Relaxed structures: MnNi4

In MnNi4, a fraction x of the Ni atoms was replaced by Co. Every composition used one cell of 5 atoms with 4 of these sites, and the atoms and the lattice relaxed.

MnNi4 (I4/m), spin-polarized, relaxed in HSE06 (doubtful):
{"group": "I4/m", "cell": {"a": 5.57, "c": 3.827}, "sites": [["Mn", "2a", 0, 0, 0], ["Ni", "8h", 0.0862, 0.7019, 0.5]]}

MnNi4 (I4/m), spin-polarized, relaxed in HISS (doubtful):
{"group": "I4/m", "cell": {"a": 5.538, "c": 3.963}, "sites": [["Mn", "2a", 0, 0, 0], ["Ni", "8h", 0.0831, 0.7035, 0.5]]}

MnCo2Ni2 (C2/m), spin-polarized, unstable to distortion according to a learned potential, relaxed in r2SCAN (doubtful):
{"group": "C2/m", "cell": {"a": 7.876, "b": 3.612, "c": 5.516, "beta": 134.15}, "sites": [["Co", "4i", 0.1912, 0, 0.5962], ["Mn", "2a", 0, 0, 0], ["Ni", "4i", 0.0952, 0.5, 0.7927]]}

MnCo2Ni2 (C2/m), spin-polarized, unstable to distortion according to a learned potential, relaxed in HSE06 (doubtful):
{"group": "C2/m", "cell": {"a": 7.887, "b": 3.8, "c": 5.525, "beta": 132.07}, "sites": [["Co", "4i", 0.2013, 0, 0.6106], ["Mn", "2a", 0, 0, 0], ["Ni", "4i", 0.0907, 0.5, 0.7847]]}

MnCo2Ni2 (C2/m), spin-polarized, unstable to distortion according to a learned potential, relaxed in HISS (doubtful):
{"group": "C2/m", "cell": {"a": 8.057, "b": 3.786, "c": 5.641, "beta": 133.04}, "sites": [["Co", "4i", 0.2049, 0, 0.6143], ["Mn", "2a", 0, 0, 0], ["Ni", "4i", 0.0894, 0.5, 0.7829]]}

MnCo4 (I4/m), spin-polarized, relaxed in HISS (doubtful):
{"group": "I4/m", "cell": {"a": 5.645, "c": 3.968}, "sites": [["Co", "8h", 0.0933, 0.7009, 0.5], ["Mn", "2a", 0, 0, 0]]}
